Relaxed structures: In3O4Cl

In In3O4Cl, every Cl atom was replaced by Br or I. Each began in the structure of In3O4Cl, and the atoms and the lattice relaxed within its symmetry.

In3O4Br (P4/mmm), held on the lattice of In3O4Cl, relaxed in PBEsol (VASP):
{"group": "P4/mmm", "cell": {"a": 3.837, "c": 8.354}, "sites": [["Br", "1b", 0, 0, 0.5], ["In", "1a", 0, 0, 0], ["In", "2h", 0.5, 0.5, 0.2533], ["O", "4i", 0, 0.5, 0.1563]]}
